Relaxed structures: InAu2Bi

In InAu2Bi at 8 GPa, every Au atom was replaced by Cu or Ag. Each began in the structure of InAu2Bi, and the atoms and the lattice relaxed at 8 GPa within its symmetry.

InAu2Bi (Pm), at 8 GPa, relaxed in HSE12s+SOC:
{"group": "Pm", "cell": {"a": 3.734, "b": 4.253, "c": 5.608, "beta": 109.0}, "sites": [["Au", "1a", 0.9917, 0, 0.0079], ["Au", "1b", 0.1769, 0.5, 0.3571], ["Bi", "1b", 0.4323, 0.5, 0.884], ["In", "1a", 0.7292, 0, 0.4694]]}

InCu2Bi (Pm), at 8 GPa, relaxed in PBEsol:
{"group": "Pm", "cell": {"a": 3.707, "b": 3.898, "c": 5.143, "beta": 111.0}, "sites": [["Bi", "1b", 0.4526, 0.5, 0.8903], ["Cu", "1a", 0.022, 0, 0.0294], ["Cu", "1b", 0.1737, 0.5, 0.3332], ["In", "1a", 0.7399, 0, 0.4654]]}

InCu2Bi (Pm), at 8 GPa, relaxed in r2SCAN:
{"group": "Pm", "cell": {"a": 3.741, "b": 3.937, "c": 5.153, "beta": 111.18}, "sites": [["Bi", "1b", 0.4536, 0.5, 0.8923], ["Cu", "1a", 0.0221, 0, 0.0293], ["Cu", "1b", 0.1734, 0.5, 0.3327], ["In", "1a", 0.7391, 0, 0.4641]]}

InCu2Bi (Pm), at 8 GPa, relaxed in HSE06:
{"group": "Pm", "cell": {"a": 3.741, "b": 3.95, "c": 5.195, "beta": 111.05}, "sites": [["Bi", "1b", 0.4538, 0.5, 0.8924], ["Cu", "1a", 0.0208, 0, 0.0271], ["Cu", "1b", 0.1742, 0.5, 0.3339], ["In", "1a", 0.7394, 0, 0.4649]]}

InAg2Bi (Pm), at 8 GPa, relaxed in PBEsol:
{"group": "Pm", "cell": {"a": 3.353, "b": 4.529, "c": 5.585, "beta": 107.46}, "sites": [["Ag", "1a", 0.0208, 0, 0.0264], ["Ag", "1b", 0.1764, 0.5, 0.3383], ["Bi", "1b", 0.4429, 0.5, 0.8705], ["In", "1a", 0.7482, 0, 0.4831]]}

InAg2Bi (Pm), at 8 GPa, relaxed in r2SCAN:
{"group": "Pm", "cell": {"a": 3.426, "b": 4.538, "c": 5.636, "beta": 107.68}, "sites": [["Ag", "1a", 0.0198, 0, 0.0245], ["Ag", "1b", 0.1776, 0.5, 0.3406], ["Bi", "1b", 0.4442, 0.5, 0.873], ["In", "1a", 0.7466, 0, 0.4802]]}
